Relaxed structures: V2Co3Cu3

A uniaxial stress strained V2Co3Cu3 along [001]. Positive strain is tensile. Indices refer to the conventional cell of the ordered crystal (C2/m). The atoms and the rest of the lattice relaxed, so that the only stress is the imposed one.

V2Co3Cu3 (C2/m), -1.5% uniaxial strain along [001], relaxed in PBEsol (Quantum ESPRESSO) (doubtful):
{"group": "C2/m", "cell": {"a": 8.041, "b": 3.471, "c": 7.028, "beta": 116.42}, "sites": [["Co", "2d", 0, 0.5, 0.5], ["Co", "4i", 0.2479, 0.5, 0.8714], ["Cu", "2b", 0, 0.5, 0], ["Cu", "4i", 0.2459, 0.5, 0.377], ["V", "4i", 0.0194, 0, 0.7542]]}

V2Co3Cu3 (C2/m), -3% uniaxial strain along [001], relaxed in PBEsol (Quantum ESPRESSO) (doubtful):
{"group": "C2/m", "cell": {"a": 8.039, "b": 3.502, "c": 6.921, "beta": 115.99}, "sites": [["Co", "2d", 0, 0.5, 0.5], ["Co", "4i", 0.2492, 0.5, 0.8717], ["Cu", "2b", 0, 0.5, 0], ["Cu", "4i", 0.246, 0.5, 0.3772], ["V", "4i", 0.019, 0, 0.7545]]}

V2Co3Cu3 (C2/m), -4.5% uniaxial strain along [001], relaxed in PBEsol (Quantum ESPRESSO) (doubtful):
{"group": "C2/m", "cell": {"a": 8.041, "b": 3.533, "c": 6.814, "beta": 115.55}, "sites": [["Co", "2d", 0, 0.5, 0.5], ["Co", "4i", 0.2493, 0, 0.1278], ["Cu", "2b", 0, 0.5, 0], ["Cu", "4i", 0.2461, 0.5, 0.3775], ["V", "4i", 0.0184, 0, 0.7548]]}

V2Co3Cu3 (C2/m), -4.5% uniaxial strain along [001], other dimensions held, relaxed in PBEsol (Quantum ESPRESSO) (doubtful):
{"group": "C2/m", "cell": {"a": 7.977, "b": 3.441, "c": 6.814, "beta": 115.8}, "sites": [["Co", "2d", 0, 0.5, 0.5], ["Co", "4i", 0.25, 0.5, 0.8718], ["Cu", "2b", 0, 0.5, 0], ["Cu", "4i", 0.246, 0.5, 0.3772], ["V", "4i", 0.0177, 0, 0.7538]]}
